Relaxed structures: KHfO3

In KHfO3, a fraction x of the Hf atoms was replaced by Zr. Every composition used one cell of 10 atoms with 2 of these sites, and the atoms and the lattice relaxed.

KHfO3 (C2/m), relaxed in PBEsol:
{"group": "C2/m", "cell": {"a": 11.005, "b": 4.111, "c": 7.154, "beta": 119.81}, "sites": [["Hf", "4i", 0.1156, 0.5, 0.9324], ["K", "4i", 0.1323, 0, 0.4564], ["O", "4i", 0.0642, 0.5, 0.6026], ["O", "4i", 0.0997, 0.5, 0.1988], ["O", "4i", 0.1605, 0, 0.9422]]}

K2HfZrO6 (Cm), relaxed in PBEsol (doubtful: two programs disagree under PBEsol):
{"group": "Cm", "cell": {"a": 11.057, "b": 4.121, "c": 7.165, "beta": 119.8}, "sites": [["Hf", "2a", 0.1153, 0.5, 0.933], ["K", "2a", 0.1325, 0, 0.4565], ["K", "2a", 0.3688, 0.5, 0.5432], ["O", "2a", 0.0656, 0.5, 0.6037], ["O", "2a", 0.0999, 0.5, 0.1989], ["O", "2a", 0.158, 0, 0.9407], ["O", "2a", 0.3368, 0.5, 0.0572], ["O", "2a", 0.4006, 0, 0.8011], ["O", "2a", 0.4389, 0, 0.3986], ["Zr", "2a", 0.3836, 0, 0.0672]]}

K2HfZrO6 (Cm), relaxed in r2SCAN (doubtful: two programs disagree under PBEsol):
{"group": "Cm", "cell": {"a": 11.066, "b": 4.137, "c": 7.215, "beta": 119.79}, "sites": [["Hf", "2a", 0.115, 0.5, 0.9322], ["K", "2a", 0.1331, 0, 0.4564], ["K", "2a", 0.3682, 0.5, 0.5431], ["O", "2a", 0.0661, 0.5, 0.6043], ["O", "2a", 0.1001, 0.5, 0.197], ["O", "2a", 0.1575, 0, 0.9398], ["O", "2a", 0.3369, 0.5, 0.0581], ["O", "2a", 0.4005, 0, 0.8026], ["O", "2a", 0.4385, 0, 0.3988], ["Zr", "2a", 0.384, 0, 0.0677]]}
